Crystal record: Pd2Co2Ni2Si2Ge (Pm)

This crystal was modelled from Pd2Pt2Ni2Ge3 (Amm2; itself made from Pt2Ge by substitution) by replacing Pt by Co, then replacing 66.7% of the Ge by Si in an ordered pattern.

How was it computed?
VASP relaxed the cell in r2SCAN, with PBE PAW potentials (Si, Co, Ni, Ge_d, Pd), a 500 eV cutoff, Gaussian smearing of 0.1 eV. A copy was also relaxed with PBEsol (VASP), the machine-learned potential SevenNet-0 and SOGGA (VASP).

Computing times, on virtual CPUs of a shared AMD EPYC server
Method | k-points | One run
r2SCAN (VASP) | 9×6×6 | not given
PBEsol (VASP) | 9×6×6 | not given
SOGGA (VASP) | 9×6×6 | not given
SevenNet-0 | n/a | under 1 s on 1 CPU
PBEsol+DMFT (w2dynamics) | 10×6×6 | 17 min on 16 CPUs
One run is the wall time to compute the 9-atom cell from scratch, at fixed geometry with those k-points, plus any analysis of its bands, orbitals and charges, which differs between methods. DMFT's k-points and times are for primitive cells, which can have fewer atoms, and one run covers its bands and all the iterations of its loop.

The properties listed below are for a state with no moment on Co or Ni. SOGGA is a GGA for solids, which keeps the gradient expansion to second order. The density of states is a broadened average over interpolated bands, and can be 20% or more from the value at the Fermi level itself. A review of the runs doubts the density of states, volume per atom and formation energy from r2SCAN (VASP), as a missing or small moment may come from starting with too little spin, or none.

Where are the atoms?
The crystal is monoclinic (Pm). Its primitive cell in fractional coordinates:
a, b, c = 3.518, 5.94, 5.963 Å; α, β, γ = 117.97°, 90°, 90°
Ni 0 0.9972 0.2488
Ni 0 0.2524 0.0006
Ge 0 0.342 0.6505
Si 0 0.651 0.3448
Si 0.5 0.0067 0.0052
Pd 0.5 0.604 0.0276
Pd 0.5 0.9906 0.5882
Co 0.5 0.3976 0.3759
Co 0 0.7584 0.7584

What does the calculation predict?
Method | Formation energy (eV/atom) | Volume per atom (Å³) | Bulk modulus (GPa) | Density of states within 0.4 eV of E_F (states/eV per atom)
r2SCAN | −0.365 | 12.23 | n/a | 0.78
PBEsol | −0.498 | 12.09 | n/a | 0.82
SevenNet-0 | −0.511 | 12.51 | 187 | n/a
SOGGA | −0.540 | 11.97 | n/a | 0.82

It has no band gap in r2SCAN. Dynamical mean-field theory (PBEsol+DMFT in w2dynamics; U = 7.3 eV and J = 0.88 eV on Co d; U = 8.5 eV and J = 0.93 eV on Ni d) describes the paramagnet at 600 K. Such results depend on U and J. The paramagnet is a Fermi liquid. It has a mass enhancement of 1.4 and no large unscreened d moment.

What is known of its stability?
At 0 K, SevenNet-0 finds no imaginary vibration in a supercell of 72 atoms. Its r2SCAN energy of mixing from Pd2Co2Ni2Ge3 and Pd2Co2Ni2Si3 in the Amm2 structure is −3 meV/atom.